Relaxed structures: Cr2Ni13

One point defect at a time was put into Cr2Ni13: Ni vacancy (site 5 of 7); Ni vacancy (site 7 of 7). The perfect cell has 30 atoms. Its lattice was held, and the atoms relaxed.

Cr2Ni13 (P-1), relaxed in r2SCAN:
{"group": "P-1", "cell": {"a": 4.26, "b": 6.011, "c": 6.483, "alpha": 71.92, "beta": 83.66, "gamma": 89.57}, "sites": [["Cr", "2i", 0.1351, 0.2682, 0.2042], ["Ni", "1a", 0, 0, 0], ["Ni", "2i", 0.0674, 0.1313, 0.6009], ["Ni", "2i", 0.1964, 0.4001, 0.8026], ["Ni", "2i", 0.2665, 0.5325, 0.3968], ["Ni", "2i", 0.3306, 0.6659, 0.9976], ["Ni", "2i", 0.3984, 0.7989, 0.6013], ["Ni", "2i", 0.4599, 0.9364, 0.1996]]}

Cr2Ni13 (P-1), relaxed in PBEsol:
{"group": "P-1", "cell": {"a": 4.251, "b": 5.997, "c": 6.47, "alpha": 71.92, "beta": 83.68, "gamma": 89.6}, "sites": [["Cr", "2i", 0.1348, 0.2681, 0.2039], ["Ni", "1a", 0, 0, 0], ["Ni", "2i", 0.0672, 0.1314, 0.6008], ["Ni", "2i", 0.1964, 0.4003, 0.8025], ["Ni", "2i", 0.2665, 0.5325, 0.3969], ["Ni", "2i", 0.3307, 0.6658, 0.9978], ["Ni", "2i", 0.3986, 0.7989, 0.6014], ["Ni", "2i", 0.4603, 0.9363, 0.1997]]}

A neutral Ni vacancy (site 5 of 7) in Cr2Ni13 (P-1), 30-atom cell, spin-polarized, relaxed in r2SCAN:
29
Lattice="-4.2218 6.0056 0.0004 0.6756 -4.0027 6.1232 4.2987 6.0155 -0.001" pbc="T T T"
Ni 1.445 4.028 0.008
Ni -4.201 5.983 0.017
Ni 0.027 6.007 0.003
Cr 0.786 8.12 1.144
Cr 0.72 2.014 1.2
Ni -2.093 5.972 1.216
Ni 2.154 6.011 1.22
Ni -0.72 3.992 1.254
Ni 3.572 4.029 1.253
Ni 0.006 -0.014 2.444
Ni -2.817 4.04 2.438
Ni 1.432 4.037 2.443
Ni 0.027 6.01 2.437
Ni -1.419 1.994 2.461
Ni -1.379 7.986 2.454
Ni 2.134 0.026 3.679
Ni 0.718 2.013 3.692
Ni -0.701 3.996 3.688
Ni 3.558 3.981 3.67
Ni 2.173 6.032 3.651
Ni 0.768 8.035 3.682
Ni -1.445 2.002 4.904
Ni 2.864 2.001 4.89
Ni -2.821 4.026 4.874
Ni 1.481 4.017 4.863
Cr -0.103 -0.017 4.968
Cr 0.132 5.991 4.96
Ni -0.689 3.998 6.108
Ni 3.57 3.97 6.104

A neutral Ni vacancy (site 5 of 7) in Cr2Ni13 (P-1), 30-atom cell, spin-polarized, relaxed in PBEsol (doubtful):
29
Lattice="-4.214 5.9931 0.0011 0.675 -3.9932 6.1104 4.287 6.0004 -0.0007" pbc="T T T"
Ni -1.419 2.029 0.008
Ni 0.036 6.003 0.002
Ni -1.358 7.999 0.011
Cr 0.719 2.017 1.241
Ni -0.702 3.995 1.189
Ni -2.124 5.997 1.215
Ni 2.148 6.012 1.224
Cr 0.773 8.037 1.23
Ni -0.596 9.982 1.177
Ni 0 0.004 2.433
Ni -1.411 2.001 2.438
Ni -2.814 3.983 2.375
Ni 1.437 3.999 2.427
Ni 0.035 6.021 2.433
Ni -1.37 8.004 2.434
Ni 2.113 -0.002 3.684
Ni 0.71 1.996 3.675
Ni -0.686 4.002 3.683
Ni 3.564 4.017 3.678
Ni 2.153 5.995 3.723
Ni 0.76 7.99 3.675
Ni 1.385 -1.999 4.9
Cr -0.033 -0.013 4.888
Ni -1.4 1.939 4.922
Ni 2.862 2.001 4.891
Ni 1.43 4.047 4.925
Cr 0.038 5.989 4.873
Ni 2.106 -0.001 6.105
Ni 0.761 7.966 6.104

A neutral Ni vacancy (site 7 of 7) in Cr2Ni13 (P-1), 30-atom cell, spin-polarized, relaxed in r2SCAN:
29
Lattice="-4.2218 6.0056 0.0004 0.6756 -4.0027 6.1232 4.2987 6.0155 -0.001" pbc="T T T"
Ni -2.821 4.017 0.01
Ni 1.461 4.046 0.027
Ni 0.051 6 0.007
Ni 4.276 6.012 0.006
Ni -1.363 8.003 0.004
Ni 2.893 7.988 0
Cr 0.723 2.017 1.21
Ni -0.685 4 1.249
Ni 3.543 4.038 1.243
Ni -2.099 5.999 1.227
Cr 0.803 7.968 1.216
Ni -0.031 -0.01 2.415
Ni -2.815 4.026 2.436
Ni 1.461 4.062 2.433
Ni 0.023 5.988 2.423
Ni -1.409 1.974 2.456
Ni 2.847 1.998 2.471
Ni 2.165 6.034 3.615
Ni 2.127 0.027 3.673
Ni 0.719 2.024 3.687
Ni -0.688 3.989 3.684
Ni 3.562 3.993 3.671
Ni 0.77 8.026 3.688
Cr -0.005 -0.02 4.908
Ni -1.417 2.005 4.893
Ni 2.845 2.019 4.933
Ni -2.809 4.011 4.878
Ni 1.456 4.019 4.88
Cr 0.023 5.996 4.902

A neutral Ni vacancy (site 7 of 7) in Cr2Ni13 (P-1), 30-atom cell, spin-polarized, relaxed in PBEsol:
29
Lattice="-4.214 5.9931 0.0011 0.675 -3.9932 6.1104 4.287 6.0004 -0.0007" pbc="T T T"
Ni -0.001 0.001 0.008
Ni 0.072 6.011 0.019
Ni -1.354 8 0.011
Ni 2.875 7.962 0.034
Cr 0.72 2.016 1.246
Ni -0.665 3.991 1.202
Ni -2.106 6.01 1.22
Cr 0.747 8.02 1.243
Ni -0.65 10.001 1.204
Ni -0.019 0.017 2.422
Ni -1.427 1.966 2.419
Ni 2.843 2.012 2.443
Ni -2.82 3.988 2.428
Ni 1.439 4.023 2.412
Ni 0.063 6.019 2.418
Ni 2.12 0.007 3.67
Ni 0.713 1.992 3.679
Ni -0.687 4.012 3.673
Ni 3.554 4.018 3.687
Ni 2.156 6.001 3.671
Ni 0.756 7.985 3.675
Ni 1.378 -1.991 4.905
Cr -0.008 -0.018 4.861
Ni -1.38 1.979 4.889
Ni 2.869 1.985 4.936
Ni 1.423 4.006 4.896
Cr 0.017 5.991 4.863
Ni 2.108 0 6.094
Ni 2.143 5.987 6.102
